Tetragonal CsK3Na4Se2Te2 from first principles

CsK3Na4Se2Te2 was derived from K2Na2SeTe (P4mm) by replacing 25% of the K by Cs in an ordered pattern.

PBEsol: plane-wave DFT (GPAW), gave the structure
HSE06: hybrid DFT (VASP), at the PBEsol geometry
PET-OMat-S: machine-learned potential, relaxed for itself
DD-r2SCANH: dielectric-dependent hybrid DFT (VASP), at the PBEsol geometry

Computing times, on virtual CPUs of a shared Intel Xeon server
Method | k-points | One run
PBEsol (GPAW) | 4×4×4 | 3.9 min on 2 CPUs
HSE06 (VASP) | 2×2×2 | not given
DD-r2SCANH (VASP) | 2×2×2 | not given
PET-OMat-S | n/a | under 1 s on 1 CPU
One run is the wall time to compute the 12-atom cell from scratch, at fixed geometry with those k-points, plus any analysis of its bands, orbitals and charges, which differs between methods. One run of DD-r2SCANH (VASP) leaves out the run for its permittivity.

Spin-orbit coupling is left out of the properties listed below, though the crystal holds Te. DD-r2SCANH is a dielectric-dependent global hybrid on r2SCAN, whose share of exact exchange is 1/ε∞. By the cell's electronic permittivity in PBEsol, 1/ε∞ is 23.5%.

The crystal is tetragonal (I4mm). Its primitive cell in extended XYZ format, in Å:
12
Lattice="-4.8982 4.8982 0 -4.8982 -4.8982 0 4.8982 0 8.0935" pbc="T T T"
Na 2.469 0 5.424
Na -2.469 0 5.424
Na 0 2.469 5.424
Na 0 -2.469 5.424
Cs 0 0 0.056
K 0 0 8.046
K -2.449 -2.449 2.421
K -2.449 2.449 2.421
Se -2.449 -2.449 7.074
Se -2.449 2.449 7.074
Te 0 0 3.629
Te -4.898 0 3.449

Property | Method and value
Band gap (eV) | PBEsol gives 1.96, HSE06 gives 2.90, DD-r2SCANH gives 3.80
Formation energy (eV/atom) | PBEsol gives −1.026, PET-OMat-S gives −1.049
Volume per atom (Å³) | PBEsol gives 32.36, PET-OMat-S gives 34.24
Bulk modulus (GPa) | PBEsol gives 19, PET-OMat-S gives 17
Harmonic-mean electron mass (m_e) | PBEsol gives 0.230
Shear modulus (GPa) | PBEsol gives 10, PET-OMat-S gives 9

In PBEsol the gap is nearly direct in this ordered cell; the valence edge is mainly Te p and Se p.

At 0 K, PBEsol finds no imaginary vibration at the zone centre. Its PBEsol energy of mixing from K2Na2SeTe and Cs2Na2SeTe in the P4mm structure is +5 meV/atom.